Crystal record: RbS3Cl (R3m)

RbS3Cl was modelled from RbO3Cl (R3m) by replacing O by S.

How was it computed?
We optimised the atoms and lattice with plane-wave r2SCAN in VASP, keeping the symmetry. We then ran the hybrid HSE06@PBE (GPAW) on the result. For comparison we relaxed it with PBEsol (VASP).

Computing times, on virtual CPUs of a shared Intel Xeon server
Method | k-points | One run
r2SCAN (VASP) | 6×6×6 | not given
r2SCAN (GPAW) | 6×6×6 | 2.9 min on 4 CPUs
PBEsol (VASP) | 6×6×6 | not given
HSE06@PBE (GPAW) | 3×3×3 | 45 s on 2 CPUs
One run is the wall time to compute the 5-atom cell from scratch, at fixed geometry with those k-points, plus any analysis of its bands, orbitals and charges, which differs between methods.

An atom moved by 1.3 Å as the cell relaxed, so its bonds may not be those that it was built with. A machine-learned potential finds that this structure, once disturbed, distorts and gains at least 101 meV per atom. The formation energy's elemental references include the S8 molecule.

Where are the atoms?
data_RbS3Cl
_symmetry_space_group_name_H-M 'R3m'
_symmetry_Int_Tables_number 160
_cell_length_a 7.334
_cell_length_b 7.334
_cell_length_c 9.977
_cell_angle_alpha 90
_cell_angle_beta 90
_cell_angle_gamma 120
loop_
_atom_site_label
_atom_site_fract_x
_atom_site_fract_y
_atom_site_fract_z
S1 0.0952 0.1904 0.2157
Cl1 0 0 0.5827
Rb1 0 0 0.8942

Rb has 1 Cl at 3.11 and 3 S at 3.43 Å.

What is known of its stability?
At 0 K, PBEsol finds it unstable, with imaginary vibration at the zone centre (down to 69i cm⁻¹).

What does the calculation predict?
Band gap (eV): r2SCAN gives 1.82, HSE06@PBE gives 2.79, PBEsol gives 1.39
Formation energy (eV/atom): r2SCAN gives −0.468, PBEsol gives −0.392
Volume per atom (Å³): r2SCAN gives 30.98, PBEsol gives 29.03
Mean electronic permittivity: PBEsol gives 4.14
Highest TO phonon at Γ (cm⁻¹): PBEsol gives 527

In r2SCAN the gap is indirect; the valence edge is mainly S p; the conduction edge is mainly S p.